Relaxed structures: Pd3Cu

In Pd3Cu, a fraction x of the Pd atoms was replaced by Pt. Every composition used one cell of 8 atoms with 6 of these sites, and the atoms and the lattice relaxed.

Pd3Cu (Pm-3m), relaxed in optPBE-vdW (VASP):
{"group": "Pm-3m", "cell": {"a": 3.891}, "sites": [["Cu", "1a", 0, 0, 0], ["Pd", "3c", 0, 0.5, 0.5]]}

Pd3Cu (Pm-3m), relaxed in r2SCAN+SOC (our DFT code):
{"group": "Pm-3m", "cell": {"a": 3.838}, "sites": [["Cu", "1a", 0, 0, 0], ["Pd", "3c", 0, 0.5, 0.5]]}

Pd3Cu (Pm-3m), relaxed in HISS (our DFT code):
{"group": "Pm-3m", "cell": {"a": 3.847}, "sites": [["Cu", "1a", 0, 0, 0], ["Pd", "3c", 0, 0.5, 0.5]]}

Pd5PtCu2 (I4/mmm), relaxed in r2SCAN (our DFT code):
{"group": "I4/mmm", "cell": {"a": 5.439, "c": 7.665}, "sites": [["Cu", "4c", 0, 0.5, 0], ["Pd", "2a", 0, 0, 0], ["Pd", "8f", 0.25, 0.25, 0.25], ["Pt", "2b", 0, 0, 0.5]]}

Pd5PtCu2 (I4/mmm), relaxed in PBEsol (our DFT code):
{"group": "I4/mmm", "cell": {"a": 5.395, "c": 7.623}, "sites": [["Cu", "4c", 0, 0.5, 0], ["Pd", "2a", 0, 0, 0], ["Pd", "8f", 0.25, 0.25, 0.25], ["Pt", "2b", 0, 0, 0.5]]}

Pd5PtCu2 (I4/mmm), relaxed in r2SCAN+SOC (our DFT code):
{"group": "I4/mmm", "cell": {"a": 5.442, "c": 7.656}, "sites": [["Cu", "4c", 0, 0.5, 0], ["Pd", "2a", 0, 0, 0], ["Pd", "8f", 0.25, 0.25, 0.25], ["Pt", "2b", 0, 0, 0.5]]}

Pd5PtCu2 (I4/mmm), relaxed in HSE06 (our DFT code):
{"group": "I4/mmm", "cell": {"a": 5.481, "c": 7.588}, "sites": [["Cu", "4c", 0, 0.5, 0], ["Pd", "2a", 0, 0, 0], ["Pd", "8f", 0.25, 0.25, 0.25], ["Pt", "2b", 0, 0, 0.5]]}

PdPt2Cu (P4/mmm), relaxed in r2SCAN (our DFT code):
{"group": "P4/mmm", "cell": {"a": 3.853, "c": 3.856}, "sites": [["Cu", "1a", 0, 0, 0], ["Pd", "1c", 0.5, 0.5, 0], ["Pt", "2e", 0, 0.5, 0.5]]}

PdPt2Cu (P4/mmm), relaxed in PBEsol (our DFT code):
{"group": "P4/mmm", "cell": {"a": 3.833, "c": 3.823}, "sites": [["Cu", "1a", 0, 0, 0], ["Pd", "1c", 0.5, 0.5, 0], ["Pt", "2e", 0, 0.5, 0.5]]}

PdPt2Cu (P4/mmm), relaxed in optPBE-vdW (VASP):
{"group": "P4/mmm", "cell": {"a": 3.904, "c": 3.911}, "sites": [["Cu", "1a", 0, 0, 0], ["Pd", "1c", 0.5, 0.5, 0], ["Pt", "2e", 0, 0.5, 0.5]]}

PdPt2Cu (P4/mmm), relaxed in r2SCAN+SOC (our DFT code):
{"group": "P4/mmm", "cell": {"a": 3.846, "c": 3.868}, "sites": [["Cu", "1a", 0, 0, 0], ["Pd", "1c", 0.5, 0.5, 0], ["Pt", "2e", 0, 0.5, 0.5]]}

PdPt2Cu (P4/mmm), relaxed in HSE06 (our DFT code):
{"group": "P4/mmm", "cell": {"a": 3.832, "c": 3.9}, "sites": [["Cu", "1a", 0, 0, 0], ["Pd", "1c", 0.5, 0.5, 0], ["Pt", "2e", 0, 0.5, 0.5]]}

PdPt2Cu (P4/mmm), relaxed in HISS (our DFT code):
{"group": "P4/mmm", "cell": {"a": 3.819, "c": 3.902}, "sites": [["Cu", "1a", 0, 0, 0], ["Pd", "1c", 0.5, 0.5, 0], ["Pt", "2e", 0, 0.5, 0.5]]}

PdPt5Cu2 (I4/mmm), relaxed in r2SCAN (our DFT code):
{"group": "I4/mmm", "cell": {"a": 5.457, "c": 7.716}, "sites": [["Cu", "4c", 0, 0.5, 0], ["Pd", "2a", 0, 0, 0], ["Pt", "2b", 0, 0, 0.5], ["Pt", "8f", 0.25, 0.25, 0.25]]}

PdPt5Cu2 (I4/mmm), relaxed in PBEsol (our DFT code):
{"group": "I4/mmm", "cell": {"a": 5.428, "c": 7.663}, "sites": [["Cu", "4c", 0, 0.5, 0], ["Pd", "2a", 0, 0, 0], ["Pt", "2b", 0, 0, 0.5], ["Pt", "8f", 0.25, 0.25, 0.25]]}

PdPt5Cu2 (I4/mmm), relaxed in r2SCAN+SOC (our DFT code):
{"group": "I4/mmm", "cell": {"a": 5.451, "c": 7.731}, "sites": [["Cu", "4c", 0, 0.5, 0], ["Pd", "2a", 0, 0, 0], ["Pt", "2b", 0, 0, 0.5], ["Pt", "8f", 0.25, 0.25, 0.25]]}

PdPt5Cu2 (I4/mmm), relaxed in HSE06 (our DFT code):
{"group": "I4/mmm", "cell": {"a": 5.425, "c": 7.795}, "sites": [["Cu", "4c", 0, 0.5, 0], ["Pd", "2a", 0, 0, 0], ["Pt", "2b", 0, 0, 0.5], ["Pt", "8f", 0.25, 0.25, 0.25]]}

Pt3Cu (Pm-3m), relaxed in optPBE-vdW (VASP):
{"group": "Pm-3m", "cell": {"a": 3.916}, "sites": [["Cu", "1a", 0, 0, 0], ["Pt", "3c", 0, 0.5, 0.5]]}

Pt3Cu (Pm-3m), relaxed in r2SCAN+SOC (our DFT code):
{"group": "Pm-3m", "cell": {"a": 3.863}, "sites": [["Cu", "1a", 0, 0, 0], ["Pt", "3c", 0, 0.5, 0.5]]}

Pt3Cu (Pm-3m), relaxed in HSE06 (our DFT code):
{"group": "Pm-3m", "cell": {"a": 3.859}, "sites": [["Cu", "1a", 0, 0, 0], ["Pt", "3c", 0, 0.5, 0.5]]}

Pt3Cu (Pm-3m), relaxed in HISS (our DFT code):
{"group": "Pm-3m", "cell": {"a": 3.848}, "sites": [["Cu", "1a", 0, 0, 0], ["Pt", "3c", 0, 0.5, 0.5]]}
